Computed properties of Ag5PdAl9 (R3)

This crystal was built from Au2Al3 (P-3m1) by replacing Au by Ag, then replacing 16.7% of the Ag by Pd in an ordered pattern.

Structure relaxed by r2SCAN in our DFT code. Relaxed separately: the machine-learned potential PET-MAD-S 1.6.

Computing times, on virtual CPUs of a shared AMD EPYC server
Method | k-points | One run
r2SCAN (our DFT code) | 6×6×6 | 2.7 min on 1 CPU
TM (VASP) | 6×6×6 | not given
r2SCAN+SOC (our DFT code) | 6×6×6 | 2.5 min on 2 CPUs
HSE03+SOC (our DFT code) | 6×6×6 | 6.9 min on 16 CPUs
HSE06 (our DFT code) | 6×6×6 | 2.8 min on 12 CPUs
PET-MAD-S 1.6 | n/a | under 1 s on 1 CPU
One run is the wall time to compute the 15-atom cell from scratch, at fixed geometry with those k-points, plus any analysis of its bands, orbitals and charges, which differs between methods.

The density of states is a broadened average over interpolated bands, and can be 20% or more from the value at the Fermi level itself.

The crystal is trigonal (R3). Its primitive cell in POSCAR format:
Ag5PdAl9
1.0
-2.1698 -3.7583 5.2983
4.3397 0 5.2983
-2.1698 3.7583 5.2983
Al Pd Ag
9 1 5
Direct
0.9992 0.0041 0.0113
0.3446 0.3325 0.3374
0.6708 0.6779 0.6658
0.8779 0.2112 0.5446
0.2146 0.5479 0.8812
0.5513 0.8847 0.218
0.783 0.4404 0.1246
0.107 0.7912 0.4497
0.4579 0.1163 0.7737
0.7195 0.0528 0.3861
0.0538 0.3871 0.7205
0.3911 0.7244 0.0578
0.948 0.6048 0.2766
0.2714 0.9432 0.6147
0.6099 0.2814 0.9381

At 0 K, PET-MAD-S 1.6 finds no imaginary vibration at the zone centre. Its r2SCAN energy of mixing from Ag2Al3 and Pd2Al3 in the P-3m1 structure is −13 meV/atom.

Formation energy (eV/atom): r2SCAN gives −0.105, PET-MAD-S 1.6 gives −0.095
Volume per atom (Å³): r2SCAN gives 17.28, PET-MAD-S 1.6 gives 17.37
Bulk modulus (GPa): PET-MAD-S 1.6 gives 94
Density of states within 0.4 eV of E_F (states/eV per atom): r2SCAN gives 0.25

It has no band gap in r2SCAN, and the states at the Fermi level are mainly Al p. It has none in HSE03+SOC or HSE06 either. The force field EAM disagrees on the volume per atom, giving 19.04 Å³.